Relaxed structures: HfSnSi2O8

In HfSnSi2O8, one Sn atom in 4 was replaced by Sc or Sb. All runs used one cell of 48 atoms, in which the atoms and the lattice relaxed.

Sc substituting for Sn in HfSnSi2O8 (I-4m2), 1 in 4, relaxed in PBE (Quantum ESPRESSO):
{"group": "I-42m", "cell": {"a": 9.356, "c": 12.092}, "sites": [["Hf", "8i", 0.2482, 0.2482, 0.8763], ["O", "8i", 0.0935, 0.0935, 0.3388], ["O", "8i", 0.0936, 0.0936, 0.8384], ["O", "8i", 0.1564, 0.1564, 0.5338], ["O", "8i", 0.1603, 0.1603, 0.0347], ["O", "16j", 0.0925, 0.407, 0.4104], ["O", "16j", 0.1571, 0.3406, 0.7171], ["Sc", "2a", 0, 0, 0], ["Si", "4c", 0, 0.5, 0], ["Si", "4e", 0, 0, 0.2492], ["Si", "8i", 0.2487, 0.2487, 0.625], ["Sn", "2b", 0, 0, 0.5], ["Sn", "4d", 0, 0.5, 0.25]]}

Sb substituting for Sn in HfSnSi2O8 (I-4m2), 1 in 4, spin-polarized, relaxed in PBE (Quantum ESPRESSO):
{"group": "I-42m", "cell": {"a": 9.376, "c": 12.121}, "sites": [["Hf", "8i", 0.2492, 0.2492, 0.3752], ["O", "8i", 0.0931, 0.0931, 0.3393], ["O", "8i", 0.0936, 0.0936, 0.838], ["O", "8i", 0.1564, 0.1564, 0.5335], ["O", "8i", 0.1629, 0.1629, 0.0326], ["O", "16j", 0.0923, 0.4071, 0.4101], ["O", "16j", 0.1577, 0.3406, 0.7172], ["Sb", "2a", 0, 0, 0], ["Si", "4c", 0, 0.5, 0], ["Si", "4e", 0, 0, 0.2505], ["Si", "8i", 0.2472, 0.2472, 0.6257], ["Sn", "2b", 0, 0, 0.5], ["Sn", "4d", 0, 0.5, 0.25]]}
